Relaxed structures: VCr2O6

In VCr2O6, one V atom in 4 was replaced by Fe, Nb or Bi. All runs used one cell of 36 atoms, in which the atoms and the lattice relaxed.

Fe substituting for V in VCr2O6 (P42/mnm), 1 in 4, spin-polarized, relaxed in PBEsol (VASP):
{"group": "Immm", "cell": {"a": 6.263, "b": 6.278, "c": 17.125}, "sites": [["Cr", "4i", 0, 0, 0.1641], ["Cr", "4i", 0, 0, 0.3329], ["Cr", "4j", 0, 0.5, 0.0833], ["Cr", "4j", 0, 0.5, 0.4168], ["Fe", "2a", 0, 0, 0], ["O", "4g", 0, 0.3031, 0], ["O", "4h", 0, 0.3042, 0.5], ["O", "8l", 0, 0.3007, 0.3309], ["O", "8l", 0, 0.302, 0.1681], ["O", "8m", 0.1964, 0, 0.2495], ["O", "8m", 0.1979, 0, 0.4185], ["O", "8m", 0.1999, 0, 0.083], ["V", "2c", 0, 0, 0.5], ["V", "4j", 0, 0.5, 0.2506]]}

Nb substituting for V in VCr2O6 (P42/mnm), 1 in 4, spin-polarized, relaxed in PBEsol (VASP):
{"group": "Immm", "cell": {"a": 6.336, "b": 6.342, "c": 17.26}, "sites": [["Cr", "4i", 0, 0, 0.1703], ["Cr", "4i", 0, 0, 0.3349], ["Cr", "4j", 0, 0.5, 0.0848], ["Cr", "4j", 0, 0.5, 0.4145], ["Nb", "2a", 0, 0, 0], ["O", "4e", 0.1899, 0.5, 0.5], ["O", "4f", 0.1945, 0.5, 0], ["O", "8l", 0, 0.1961, 0.2513], ["O", "8l", 0, 0.1981, 0.419], ["O", "8l", 0, 0.2018, 0.0861], ["O", "8m", 0.1979, 0.5, 0.3303], ["O", "8m", 0.1987, 0.5, 0.1694], ["V", "2c", 0, 0, 0.5], ["V", "4j", 0, 0.5, 0.2494]]}

Bi substituting for V in VCr2O6 (P42/mnm), 1 in 4, spin-polarized, relaxed in PBEsol (VASP):
{"group": "Immm", "cell": {"a": 6.334, "b": 6.372, "c": 17.509}, "sites": [["Bi", "2a", 0, 0, 0], ["Cr", "4i", 0, 0, 0.1738], ["Cr", "4i", 0, 0, 0.3356], ["Cr", "4j", 0, 0.5, 0.0874], ["Cr", "4j", 0, 0.5, 0.4139], ["O", "4g", 0, 0.3246, 0], ["O", "4h", 0, 0.3091, 0.5], ["O", "8l", 0, 0.301, 0.3292], ["O", "8l", 0, 0.3037, 0.1709], ["O", "8m", 0.1957, 0, 0.2528], ["O", "8m", 0.1964, 0, 0.4189], ["O", "8m", 0.2077, 0, 0.0961], ["V", "2c", 0, 0, 0.5], ["V", "4j", 0, 0.5, 0.2513]]}
